Relaxed structures: Pt3Al

In Pt3Al, every Al atom was replaced by Ga or Cd. Each began in the structure of Pt3Al, and the atoms and the lattice relaxed within its symmetry.

Pt3Ga (Pm-3m), held on the lattice of Pt3Al, relaxed in PBE (GPAW):
{"group": "Pm-3m", "cell": {"a": 3.92}, "sites": [["Ga", "1b", 0.5, 0.5, 0.5], ["Pt", "3d", 0, 0, 0.5]]}
